Computed properties of ScHgC2 (P4/nmm)

ScHgC2 was modelled from ScAgC2 (P4/nmm; itself made from ScCoC2 by substitution) by replacing Ag by Hg.

Quantum ESPRESSO relaxed the cell in PBE, with GBRV 1.5 ultrasoft PBE pseudopotentials, cutoffs of 50 Ry for the orbitals and 400 Ry for the density, and Gaussian smearing of 0.1 eV. A copy was also relaxed with the machine-learned potential PET-OMat-S.

Computing times, on virtual CPUs of a shared server
Method | k-points | One run
PBE (Quantum ESPRESSO) | 10×10×5 | 2.1 min on 4 CPUs
r2SCAN (VASP) | 10×10×5 | not given
PET-OMat-S | n/a | under 1 s on 1 CPU
One run is the wall time to compute the 8-atom cell from scratch, at fixed geometry with those k-points, plus any analysis of its bands, orbitals and charges, which differs between methods.

An atom moved by 0.8 Å as the cell relaxed, so its bonds may not be those that it was built with. The cell's proportions changed by 23% as it relaxed. A machine-learned potential finds that this structure, once disturbed, distorts and gains at least 271 meV per atom. The density of states is a broadened average over interpolated bands, and can be 20% or more from the value at the Fermi level itself. The formation energy's elemental references include diamond-cubic C.

Property | Method and value
Formation energy (eV/atom) | PBE gives 0.292, PET-OMat-S gives 0.310
Volume per atom (Å³) | PBE gives 16.74, PET-OMat-S gives 16.47
Density of states at E_F (states/eV per atom) | PBE gives 0.41

It has no band gap in PBE.

At 0 K, PET-OMat-S finds it unstable, with imaginary vibration at the zone centre (down to 71i cm⁻¹). In PBE it is unstable against its elements.

Tetragonal, P4/nmm (No. 129, origin choice 1), with a = 3.675 Å, c = 9.911 Å
C 2c (1/2, 0, 0.286), 2c (1/2, 0, 0.417)
Sc 2c (0, 1/2, 0.365)
Hg 2a (0, 0, 0)